Relaxed structures: ZnGeO3

A uniaxial stress strained ZnGeO3 along [001]. Positive strain is tensile. The atoms and the rest of the lattice relaxed, so that the only stress is the imposed one.

ZnGeO3 (C2/c), relaxed in PBE (GPAW):
{"group": "C2/c", "cell": {"a": 10.218, "b": 9.532, "c": 5.49, "beta": 110.51}, "sites": [["Ge", "8f", 0.1975, 0.4125, 0.2444], ["O", "8f", 0.1152, 0.0843, 0.6333], ["O", "8f", 0.1187, 0.2511, 0.1108], ["O", "8f", 0.137, 0.4497, 0.5076], ["Zn", "4e", 0, 0.1081, 0.25], ["Zn", "4e", 0, 0.231, 0.75]]}

ZnGeO3 (C2/c), +1.2% uniaxial strain along [001], relaxed in PBE (GPAW):
{"group": "C2/c", "cell": {"a": 10.265, "b": 9.538, "c": 5.556, "beta": 111.54}, "sites": [["Ge", "8f", 0.1968, 0.4133, 0.2406], ["O", "8f", 0.1155, 0.0844, 0.6316], ["O", "8f", 0.1184, 0.2507, 0.1107], ["O", "8f", 0.136, 0.4528, 0.4973], ["Zn", "4e", 0, 0.1124, 0.25], ["Zn", "4e", 0, 0.2264, 0.75]]}

ZnGeO3 (C2/c), +2.4% uniaxial strain along [001], relaxed in PBE (GPAW):
{"group": "C2/c", "cell": {"a": 10.34, "b": 9.561, "c": 5.622, "beta": 112.67}, "sites": [["Ge", "8f", 0.1966, 0.4141, 0.238], ["O", "8f", 0.1158, 0.0855, 0.6283], ["O", "8f", 0.118, 0.251, 0.1109], ["O", "8f", 0.1358, 0.4561, 0.4884], ["Zn", "4e", 0, 0.1196, 0.25], ["Zn", "4e", 0, 0.2212, 0.75]]}

ZnGeO3 (C2/c), +3.6% uniaxial strain along [001], relaxed in PBE (GPAW):
{"group": "C2/c", "cell": {"a": 10.686, "b": 9.808, "c": 5.691, "beta": 115.38}, "sites": [["Ge", "8f", 0.2015, 0.4153, 0.2378], ["O", "8f", 0.1141, 0.0955, 0.6161], ["O", "8f", 0.1176, 0.2576, 0.1108], ["O", "8f", 0.1433, 0.4616, 0.4797], ["Zn", "4e", 0, 0.1517, 0.25], ["Zn", "4e", 0, 0.2102, 0.75]]}

ZnGeO3 (C2/c), +3.6% uniaxial strain along [001], other dimensions held, relaxed in PBE (GPAW):
{"group": "C2/c", "cell": {"a": 10.266, "b": 9.532, "c": 5.688, "beta": 111.2}, "sites": [["Ge", "8f", 0.1971, 0.414, 0.2349], ["O", "8f", 0.1154, 0.0851, 0.6308], ["O", "8f", 0.116, 0.2519, 0.1073], ["O", "8f", 0.1371, 0.4573, 0.4866], ["Zn", "4e", 0, 0.116, 0.25], ["Zn", "4e", 0, 0.2241, 0.75]]}
